Crystal record: Cr2Au3Cu (P4/mmm)

This crystal was derived from Cr2Rh3Cu (P4/mmm) by replacing Rh by Co, then replacing Co by Au.

How was it computed?
The geometry is from PBEsol (VASP, 500 eV cutoff) under symmetry constraints. Single-point runs followed with OFR2 (VASP). Values from the machine-learned potential PET-OMat-S follow a separate relaxation.

Computing times, on virtual CPUs of a shared Intel Xeon server
Method | k-points | One run
PBEsol (VASP) | 14×14×4 | not given
OFR2 (VASP) | 14×14×4 | not given
r2SCAN (VASP) | 14×14×4 | not given
PET-OMat-S | n/a | under 1 s on 1 CPU
PBEsol+DMFT (w2dynamics) | 14×14×6 | 7.5 min on 8 CPUs
One run is the wall time to compute the 6-atom cell from scratch, at fixed geometry with those k-points, plus any analysis of its bands, orbitals and charges, which differs between methods. DMFT's k-points and times are for primitive cells, which can have fewer atoms, and one run covers its bands and all the iterations of its loop.

The cell's proportions changed by 47% as it relaxed. OFR2 is an orbital-free form of r2SCAN, made for metals, which takes the density's Laplacian in place of the kinetic energy density. Bulk Cr2Au3Cu was computed with parallel spins. At its relaxed geometry under PBEsol, the lower of two antiparallel starts ends about 95 meV per magnetic atom lower, so the moment, gap and stability given are not the ground state's.

Where are the atoms?
data_Cr2Au3Cu
_symmetry_space_group_name_H-M 'P4/mmm'
_symmetry_Int_Tables_number 123
_cell_length_a 3.174
_cell_length_b 3.174
_cell_length_c 9.099
_cell_angle_alpha 90
_cell_angle_beta 90
_cell_angle_gamma 90
loop_
_atom_site_label
_atom_site_fract_x
_atom_site_fract_y
_atom_site_fract_z
Cr1 0 0 0.174
Cu1 0 0 0.5
Au1 0.5 0.5 0
Au2 0.5 0.5 0.3417

What does the calculation predict?
Property | Method and value
Formation energy (eV/atom) | PBEsol gives 0.195, PET-OMat-S gives 0.124
Spin moment per atom (μB) | PBEsol gives 1.23, OFR2 gives 1.27
Volume per atom (Å³) | PBEsol gives 15.28, PET-OMat-S gives 16.17
Bulk modulus (GPa) | PET-OMat-S gives 116

It has no band gap in PBEsol, and the states at the Fermi level are mainly Cr d. r2SCAN in the program VASP disagrees on the formation energy, giving −0.014 eV/atom. Dynamical mean-field theory (PBEsol+DMFT in w2dynamics; U = 4.5 eV and J = 0.7 eV on Cr d) describes the paramagnet at 600 K. Such results depend on U and J. The paramagnet is a bad metal, in which d electrons of Cr scatter too strongly to form quasiparticles, so it has no mass enhancement. It has unscreened d moments of up to 4.3 μB.

What is known of its stability?
At 0 K, PET-OMat-S finds no imaginary vibration in a supercell of 24 atoms. In PBEsol it is unstable against its elements.